Monoclinic Ag2AlBiO4 from first principles

Ag2AlBiO4 was modelled from AgAlO2 (R-3m) by making a 1 + 1 superlattice of Al and Sc (11-20) planes, then replacing Sc by Bi.

Method
HSE06: hybrid DFT (our DFT code), gave the structure
r2SCAN: meta-GGA DFT (our DFT code), relaxed for itself
SevenNet-0: machine-learned potential, relaxed for itself

Computing times, on virtual CPUs of a shared AMD EPYC server
Method | k-points | One run
HSE06 (our DFT code) | 8×5×4 | 96 s on 2 CPUs
HSE06 (VASP) | 5×3×3 | not given
r2SCAN (our DFT code) | 8×5×4 | 54 s on 1 CPU
SCAN (VASP) | 8×5×4 | not given
TASK (VASP) | 8×5×4 | not given
revM11 (VASP) | 5×3×2 | not given
SevenNet-0 | n/a | under 1 s on 1 CPU
One run is the wall time to compute the 8-atom cell from scratch, at fixed geometry with those k-points, plus any analysis of its bands, orbitals and charges, which differs between methods. Semilocal runs correct the energies, forces and stresses of HSE06 (VASP) for a coarse k-mesh, and a single run's time leaves them out.

A machine-learned potential finds that this structure, once disturbed, distorts and gains at least 9 meV per atom. Spin-orbit coupling is left out of the properties listed below, though the crystal holds Bi.

Structure
The crystal is monoclinic (P2/m). Its primitive cell in extended XYZ format, in Å:
8
Lattice="0 0 -3.2052 1.5903 -5.5768 0 -6.4932 0.3095 0" pbc="T T T"
O -2.832 -4.961 0
O -3.812 -1.641 -1.603
O -2.071 -0.306 0
O -1.091 -3.626 -1.603
Bi -2.451 -2.634 0
Al -3.247 0.155 -1.603
Ag 0 0 0
Ag 0.795 -2.788 -1.603

Properties
Property | Method and value
Band gap (eV) | HSE06 gives 2.07, r2SCAN gives 1.41
Formation energy (eV/atom) | HSE06 gives −1.198, r2SCAN gives −1.346, SevenNet-0 gives −1.271
Volume per atom (Å³) | HSE06 gives 14.31, r2SCAN gives 14.25, SevenNet-0 gives 14.66
Bulk modulus (GPa) | SevenNet-0 gives 107
Harmonic-mean electron mass (m_e) | r2SCAN gives 0.669

In HSE06 the gap is indirect; the conduction edge is mainly Bi p and O p. revM11 typically makes a semiconductor's gap 4.3 eV too wide. The hybrid revM11 in the program VASP disagrees on the band gap, giving 6.95 eV.

Stability
At 0 K, PBEsol in our DFT code finds no imaginary vibration at the zone centre, though SevenNet-0 finds it unstable, with imaginary vibration in a supercell of 16 atoms (down to 48i cm⁻¹).